Relaxed structures: SrMoNiP2

Films of SrMoNiP2 with (100) faces were cut to different thicknesses. Each has the bulk's composition, and bare surfaces. The in-plane lattice was held at the bulk's, and all atoms relaxed.

The (100) surface of SrMoNiP2 (I-4m2), 3.9 Å film, spin-polarized, relaxed in PBEsol:
10
Lattice="11.8204 0 0 0 3.8953 0 0 0 14.9477" pbc="T T F"
P 1.919 1.948 5.421
Mo 3.176 0 5.711
Sr 0.111 0 7.004
P 9.621 1.948 6.979
Ni 2.905 1.948 7.401
Ni 8.815 0 7.547
Sr 6.021 1.948 7.943
P 3.71 0 7.968
Mo 9.086 1.948 9.237
P 7.829 0 9.526

The (100) surface of SrMoNiP2 (I-4m2), 3.9 Å film, spin-polarized, relaxed in r2SCAN:
10
Lattice="12.1423 0 0 0 3.9127 0 0 0 14.9477" pbc="T T F"
P 1.883 1.956 5.278
Mo 3.176 0 5.446
Sr 0.126 0 6.958
Ni 3.054 1.956 7.16
P 9.974 1.956 7.272
P 3.903 0 7.675
Ni 9.125 0 7.788
Sr 6.197 1.956 7.99
Mo 9.248 1.956 9.502
P 7.955 0 9.67

The (100) surface of SrMoNiP2 (I-4m2), 5.8 Å film, relaxed in PBEsol:
15
Lattice="11.8204 0 0 0 3.8953 0 0 0 16.8954" pbc="T T F"
Sr 6.029 1.948 6.212
P 9.629 1.948 6.395
Ni 8.665 0 6.701
P 1.887 1.948 6.797
Mo 3.115 0 6.865
P 4.818 0 8.448
P 7.244 0 8.448
Sr 11.638 0 8.448
Ni 3.697 1.948 8.448
Mo 8.514 1.948 8.448
Mo 3.115 0 10.03
P 1.887 1.948 10.098
Ni 8.665 0 10.194
P 9.629 1.948 10.5
Sr 6.029 1.948 10.683

The (100) surface of SrMoNiP2 (I-4m2), 5.8 Å film, relaxed in r2SCAN:
15
Lattice="12.1423 0 0 0 3.9127 0 0 0 16.8954" pbc="T T F"
Sr 6.13 1.956 6.387
P 10.007 1.956 6.413
Ni 9.043 0 6.698
P 1.894 1.956 6.692
Mo 3.107 0 6.789
P 4.713 0 8.448
P 7.612 0 8.448
Sr 12.014 0 8.448
Ni 3.564 1.956 8.448
Mo 8.876 1.956 8.448
Mo 3.107 0 10.107
Ni 9.043 0 10.198
P 1.894 1.956 10.203
Sr 6.13 1.956 10.508
P 10.007 1.956 10.483

The (100) surface of SrMoNiP2 (I-4m2), 7.8 Å film, relaxed in PBEsol:
20
Lattice="11.8204 0 0 0 3.8953 0 0 0 18.8431" pbc="T T F"
P 2.028 1.948 6.509
Sr 6.159 1.948 6.52
Mo 3.238 0 6.685
P 9.38 1.948 6.706
Ni 8.466 0 7.182
Sr 11.615 0 7.743
Ni 3.521 1.948 8.362
P 4.643 0 8.526
Mo 8.611 1.948 8.944
P 7.351 0 9.12
P 1.44 1.948 9.723
Mo 2.701 0 9.899
P 10.553 1.948 10.317
Ni 9.431 0 10.481
Sr 5.705 1.948 11.1
Ni 2.556 1.948 11.661
P 3.47 0 12.137
Mo 9.149 1.948 12.158
Sr 0.249 0 12.323
P 7.938 0 12.335

The (100) surface of SrMoNiP2 (I-4m2), 7.8 Å film, relaxed in r2SCAN:
20
Lattice="12.1423 0 0 0 3.9127 0 0 0 18.8431" pbc="T T F"
P 2.052 1.956 6.278
Mo 3.267 0 6.445
Sr 6.372 1.956 6.623
P 9.693 1.956 6.728
Ni 8.788 0 7.191
Sr 12.013 0 7.697
Ni 3.425 1.956 8.171
P 4.607 0 8.332
Mo 8.905 1.956 8.952
P 7.661 0 9.134
P 1.589 1.956 9.709
Mo 2.833 0 9.891
P 10.678 1.956 10.511
Ni 9.496 0 10.672
Sr 5.942 1.956 11.146
Ni 2.716 1.956 11.652
P 3.622 0 12.115
Sr 0.301 0 12.22
Mo 9.339 1.956 12.398
P 8.123 0 12.565
